Computed properties of Al6SbP2As3 (P31m)

Al6SbP2As3 was modelled from Al2PAs (P3m1; itself made from AlP by substitution) by replacing 33.3% of the P by Sb in an ordered pattern.

Method
PBEsol: plane-wave DFT (VASP), gave the structure
G0W0@PBE: many-body GW (VASP), at the PBEsol geometry
PET-MAD-S 1.6: machine-learned potential, relaxed for itself

Computing times, on virtual CPUs of a shared server
Method | k-points | One run
PBEsol (VASP) | 4×4×4 | not given
SCAN (GPAW) | 4×4×4 | 8.1 min on 2 CPUs
HSE06 (VASP) | 2×3×3 | not given
G0W0@PBE (VASP) | 2×2×2 | not given
PET-MAD-S 1.6 | n/a | under 1 s on 1 CPU
One run is the wall time to compute the 12-atom cell from scratch, at fixed geometry with those k-points, plus any analysis of its bands, orbitals and charges, which differs between methods.

The G0W0@PBE gap is rough, as its k-mesh is coarse. The formation energy's elemental references include orthorhombic P.

Structure
The crystal is trigonal (P31m). Its primitive cell in POSCAR format:
Al6SbP2As3
1.0
0 0 -6.5902
0 -6.9478 0
-6.017 3.4739 0
Al Sb P As
6 1 2 3
Direct
0.0272 0 0.6667
0.9872 0.3333 0.3333
0.9872 0.6667 0
0.4993 0.3614 0.0281
0.4993 0.6386 0.6667
0.4993 0 0.3052
0.6259 0 0.6667
0.6246 0.3333 0.3333
0.6246 0.6667 0
0.1251 0.3419 0.0086
0.1251 0.6581 0.6667
0.1251 0 0.3248

Stability
At 0 K, PBEsol finds no imaginary vibration at the zone centre. Its PBEsol energy of mixing from Al2PAs and Al2SbAs in the P3m1 structure is −6 meV/atom.

Properties
Method | Band gap (eV) | Formation energy (eV/atom) | Volume per atom (Å³) | Mean static permittivity
PBEsol | 1.56 | −0.411 | 22.96 | 11.8
G0W0@PBE | 2.28 | n/a | n/a | n/a
PET-MAD-S 1.6 | n/a | −0.567 | 23.10 | n/a

In PBEsol the gap is indirect; the valence edge is mainly As p and P p.